Relaxed structures: SrTiO3

Biaxial strain was applied to SrTiO3 in the (001) plane. Positive strain is tensile. The atoms and the rest of the lattice relaxed, so that the only stress is the imposed one.

SrTiO3 (Pm-3m), -1% biaxial strain in the (001) plane, relaxed in PBE (VASP):
{"group": "P4/mmm", "cell": {"a": 3.902, "c": 3.967}, "sites": [["O", "1c", 0.5, 0.5, 0], ["O", "2e", 0, 0.5, 0.5], ["Sr", "1a", 0, 0, 0], ["Ti", "1d", 0.5, 0.5, 0.5]]}

SrTiO3 (Pm-3m), +1% biaxial strain in the (001) plane, relaxed in PBE (VASP):
{"group": "P4/mmm", "cell": {"a": 3.981, "c": 3.917}, "sites": [["O", "1c", 0.5, 0.5, 0], ["O", "2e", 0, 0.5, 0.5], ["Sr", "1a", 0, 0, 0], ["Ti", "1d", 0.5, 0.5, 0.5]]}

SrTiO3 (Pm-3m), +2% biaxial strain in the (001) plane, relaxed in PBE (VASP):
{"group": "P4/mmm", "cell": {"a": 4.02, "c": 3.895}, "sites": [["O", "1c", 0.5, 0.5, 0], ["O", "2e", 0, 0.5, 0.5], ["Sr", "1a", 0, 0, 0], ["Ti", "1d", 0.5, 0.5, 0.5]]}

SrTiO3 (Pm-3m), +2% biaxial strain in the (001) plane, other dimensions held, relaxed in PBE (VASP):
{"group": "P4/mmm", "cell": {"a": 4.02, "c": 3.941}, "sites": [["O", "1c", 0.5, 0.5, 0], ["O", "2e", 0, 0.5, 0.5], ["Sr", "1a", 0, 0, 0], ["Ti", "1d", 0.5, 0.5, 0.5]]}
